Orthorhombic Rb2MgIBr3 from first principles

Rb2MgIBr3 was built from Rb2MgClBr3 (Immm) by replacing Cl by I.

HSE06: hybrid DFT (VASP), gave the structure
G0W0@HSE06: many-body GW (VASP), at the HSE06 geometry
r2SCAN: meta-GGA DFT (VASP), relaxed for itself

Computing times, on virtual CPUs of a shared Intel Xeon server
Method | k-points | One run
HSE06 (VASP) | 3×3×3 | not given
r2SCAN (VASP) | 5×5×5 | not given
rSCAN (GPAW) | 5×5×5 | 28 min on 2 CPUs
HLE17 (VASP) | 5×5×5 | not given
M05-2X (VASP) | 3×3×3 | not given
G0W0@HSE06 (VASP) | 2×2×2 | not given
evGW0@PBEsol (VASP) | 2×2×2 | not given
G0W0+BSE (VASP) | 4×4×4 | not given
One run is the wall time to compute the 7-atom cell from scratch, at fixed geometry with those k-points, plus any analysis of its bands, orbitals and charges, which differs between methods. Semilocal runs correct the energies, forces and stresses of HSE06 (VASP) for a coarse k-mesh, and a single run's time leaves them out. The time of a method with +BSE in its name includes its semilocal bands and screening, but not the run whose gap it borrows.

The G0W0@HSE06 gap is rough, as its basis and k-mesh aren't fully converged. Spin-orbit coupling is left out of the properties listed below, though the crystal holds I. The formation energy's elemental references include the Br2 molecule and the I2 molecule. The HSE06 k-mesh is coarse, which can put its gap about 0.05 eV off.

Band gap (eV): HSE06 gives 4.38, G0W0@HSE06 gives 5.99, r2SCAN gives 4.03
Formation energy (eV/atom): HSE06 gives −1.720, r2SCAN gives −1.866
Volume per atom (Å³): HSE06 gives 38.15, r2SCAN gives 37.61
Harmonic-mean electron mass (m_e): r2SCAN gives 0.380
Harmonic-mean hole mass (m_e): r2SCAN gives 1.06

In HSE06 the gap is indirect; the conduction edge is mainly Mg s and Br s. The self-consistent evGW0@PBEsol in the program VASP gives a band gap of 5.78 eV. HLE17 in the program VASP disagrees on the harmonic-mean electron mass, giving 0.514 m_e. Excitons were added by the Bethe-Salpeter equation (G0W0+BSE, in VASP), on PBEsol bands moved rigidly to the gap of G0W0@HSE06. The equation's k-mesh and limited bands can put its refractive index 5% off, or 10% near the absorption edge. Too narrow a borrowed gap puts the excitons too low by as much, and an index too high. In G0W0+BSE, the mean refractive index at 589 nm is 1.77.

At 0 K, PBEsol in the program VASP finds a vibration that is very soft or unstable.

The crystal is orthorhombic (Immm). Its primitive cell in POSCAR format:
Rb2MgIBr3
1.0
0 -5.4026 0
-5.7875 -0.0001 0
2.8937 2.7013 -8.5404
Mg I Br Rb
1 1 3 2
Direct
0 0 0
0 0.5 0
0.5 0 0
0.8447 0.8447 0.6894
0.1553 0.1553 0.3106
0.6447 0.6447 0.2895
0.3553 0.3553 0.7105

Mg has 4 Br at 2.65 to 2.70 and 2 I at 2.89 Å.